Relaxed structures: As2S2Te

In As2S2Te, a fraction x of the Te atoms was replaced by Se. Every composition used one cell of 10 atoms with 2 of these sites, and the atoms and the lattice relaxed.

As2S2Te (I41md), relaxed in PBEsol+D3 (GPAW) (doubtful: it relaxed to a cell whose proportions differ from the given one's by over 8%):
{"group": "I4_1md", "cell": {"a": 6.233, "c": 11.977}, "sites": [["As", "8b", 0, 0.2645, 0.6628], ["S", "8b", 0, 0.2437, 0.9013], ["Te", "4a", 0, 0, 0.2134]]}

As4S4TeSe (Imm2), relaxed in rev-vdW-DF2 (VASP):
{"group": "Imm2", "cell": {"a": 6.308, "b": 6.354, "c": 13.133}, "sites": [["As", "4c", 0.2402, 0.5, 0.4075], ["As", "4d", 0, 0.2431, 0.6586], ["S", "4c", 0.2447, 0, 0.1444], ["S", "4d", 0, 0.2537, 0.8901], ["Se", "2b", 0, 0.5, 0.2496], ["Te", "2a", 0, 0, 0.4822]]}

As4S4TeSe (Imm2), relaxed in PBEsol+D3 (GPAW) (doubtful: it relaxed to a cell whose proportions differ from the given one's by over 8%):
{"group": "Imm2", "cell": {"a": 6.179, "b": 6.212, "c": 12.303}, "sites": [["As", "4c", 0.2341, 0.5, 0.409], ["As", "4d", 0, 0.2376, 0.6609], ["S", "4c", 0.2411, 0, 0.1489], ["S", "4d", 0, 0.2573, 0.8945], ["Se", "2b", 0, 0.5, 0.237], ["Te", "2a", 0, 0, 0.4697]]}

As2S2Se (I41md), unstable to distortion according to a learned potential, relaxed in rev-vdW-DF2 (VASP):
{"group": "I4_1md", "cell": {"a": 6.295, "c": 13.654}, "sites": [["As", "8b", 0, 0.258, 0.656], ["S", "8b", 0, 0.2445, 0.8863], ["Se", "4a", 0, 0, 0.2569]]}

As2S2Se (I41md), unstable to distortion according to a learned potential, relaxed in PBEsol+D3 (GPAW) (doubtful: it relaxed to a cell whose proportions differ from the given one's by over 8%):
{"group": "I4_1md", "cell": {"a": 6.164, "c": 12.899}, "sites": [["As", "8b", 0, 0.2625, 0.6572], ["S", "8b", 0, 0.2405, 0.8899], ["Se", "4a", 0, 0, 0.2475]]}
